Relaxed structures: VPt3

In VPt3, one V atom in 8 was replaced by Al, Ga or Ge. All runs used one cell of 32 atoms, in which the atoms and the lattice relaxed.

Al substituting for V in VPt3 (Pm-3m), 1 in 8, spin-polarized, relaxed in r2SCAN (VASP):
{"group": "Pm-3m", "cell": {"a": 7.799}, "sites": [["Al", "1a", 0, 0, 0], ["Pt", "12i", 0, 0.2508, 0.2508], ["Pt", "12j", 0.25, 0.25, 0.5], ["V", "1b", 0.5, 0.5, 0.5], ["V", "3c", 0, 0.5, 0.5], ["V", "3d", 0, 0, 0.5]]}

Al substituting for V in VPt3 (Pm-3m), 1 in 8, spin-polarized, relaxed in PBEsol (VASP):
{"group": "Pm-3m", "cell": {"a": 7.738}, "sites": [["Al", "1a", 0, 0, 0], ["Pt", "12i", 0, 0.2517, 0.2517], ["Pt", "12j", 0.2501, 0.2501, 0.5], ["V", "1b", 0.5, 0.5, 0.5], ["V", "3c", 0, 0.5, 0.5], ["V", "3d", 0, 0, 0.5]]}

Ga substituting for V in VPt3 (Pm-3m), 1 in 8, spin-polarized, relaxed in r2SCAN (VASP):
{"group": "Pm-3m", "cell": {"a": 7.804}, "sites": [["Ga", "1a", 0, 0, 0], ["Pt", "12i", 0, 0.252, 0.252], ["Pt", "12j", 0.2502, 0.2502, 0.5], ["V", "1b", 0.5, 0.5, 0.5], ["V", "3c", 0, 0.5, 0.5], ["V", "3d", 0, 0, 0.5]]}

Ga substituting for V in VPt3 (Pm-3m), 1 in 8, spin-polarized, relaxed in PBEsol (VASP):
{"group": "Pm-3m", "cell": {"a": 7.742}, "sites": [["Ga", "1a", 0, 0, 0], ["Pt", "12i", 0, 0.2528, 0.2528], ["Pt", "12j", 0.2503, 0.2503, 0.5], ["V", "1b", 0.5, 0.5, 0.5], ["V", "3c", 0, 0.5, 0.5], ["V", "3d", 0, 0, 0.5]]}

Ge substituting for V in VPt3 (Pm-3m), 1 in 8, spin-polarized, relaxed in r2SCAN (VASP):
{"group": "Pm-3m", "cell": {"a": 7.811}, "sites": [["Ge", "1a", 0, 0, 0], ["Pt", "12i", 0, 0.2524, 0.2524], ["Pt", "12j", 0.2503, 0.2503, 0.5], ["V", "1b", 0.5, 0.5, 0.5], ["V", "3c", 0, 0.5, 0.5], ["V", "3d", 0, 0, 0.5]]}

Ge substituting for V in VPt3 (Pm-3m), 1 in 8, spin-polarized, relaxed in PBEsol (VASP):
{"group": "Pm-3m", "cell": {"a": 7.748}, "sites": [["Ge", "1a", 0, 0, 0], ["Pt", "12i", 0, 0.2532, 0.2532], ["Pt", "12j", 0.2505, 0.2505, 0.5], ["V", "1b", 0.5, 0.5, 0.5], ["V", "3c", 0, 0.5, 0.5], ["V", "3d", 0, 0, 0.5]]}
